Crystal record: Ca2AuAs (R3m)

This crystal was built from Ba2AuAs (R3m) by replacing Ba by Ca.

Method
The geometry is from r2SCAN (VASP, 520 eV cutoff) under symmetry constraints. Single-point runs followed with G0W0@r2SCAN (VASP).

Computing times, on virtual CPUs of a shared Intel Xeon server
Method | k-points | One run
r2SCAN (VASP) | 7×7×7 | not given
r2SCAN+D3(BJ) (GPAW) | 7×7×7 | 13 min on 2 CPUs
mTASK (VASP) | 7×7×7 | not given
SCAN0 (VASP) | 4×4×4 | not given
HSE06 (VASP) | 4×4×4 | not given
G0W0@r2SCAN (VASP) | 4×4×4 | not given
evGW0@r2SCAN (VASP) | 4×4×4 | not given
One run is the wall time to compute the 4-atom cell from scratch, at fixed geometry with those k-points, plus any analysis of its bands, orbitals and charges, which differs between methods.

The G0W0@r2SCAN gap is rough, as its basis and k-mesh aren't fully converged. A mobility here is the drift mobility that phonons alone allow, with no impurities, defects or alloy disorder; a Hall mobility can be 0.6 to 2 times that. It is from the Boltzmann equation at the r2SCAN geometry, with bands fitted to a separate HSE06 run and spin–orbit coupling added. The phonons and couplings are PBEsol's, as the program for them takes no meta-GGA. The phonons are adjusted to match the speeds of sound and zone-centre vibrations of r2SCAN (VASP), and PBEsol's permittivity is lowered by a rule tuned to measured ones. In tests with r2SCAN the mobility was 0.7 to 1.2 times the highest measured one for the purest crystals (Si, Ge, GaAs and InP). Across 33 crystals this ratio was typically 1.3, as it was with PBEsol, and between 0.8 and 5 in four cases out of five. A change of under about 10% can be numerical. For holes, two kinds of valley lie so close in energy that HSE06's usual error could change the mobility greatly.

Properties
Method | Band gap (eV) | Formation energy (eV/atom) | Volume per atom (Å³) | Electron mobility at 300 K (mean over directions), in cm²/(V s)
r2SCAN | 0.39 | −1.015 | 28.25 | 141
G0W0@r2SCAN | 0.69 | n/a | n/a | n/a

In r2SCAN the gap is indirect. The self-consistent evGW0@r2SCAN in the program VASP gives a band gap of 0.68 eV. SCAN0 typically makes a semiconductor's gap 0.7 eV too wide. The hybrid SCAN0 in the program VASP disagrees on the band gap, giving 1.29 eV. LDA in the program GPAW disagrees on the band gap, giving 0.02 eV.

Stability
At 0 K, r2SCAN finds no imaginary vibration at the zone centre.

Structure
data_Ca2AuAs
_symmetry_space_group_name_H-M 'R3m'
_symmetry_Int_Tables_number 160
_cell_length_a 4.306
_cell_length_b 4.306
_cell_length_c 21.107
_cell_angle_alpha 90
_cell_angle_beta 90
_cell_angle_gamma 120
loop_
_atom_site_label
_atom_site_fract_x
_atom_site_fract_y
_atom_site_fract_z
As1 0 0 0.4072
Ca1 0 0 0.0027
Ca2 0 0 0.8099
Au1 0 0 0.5723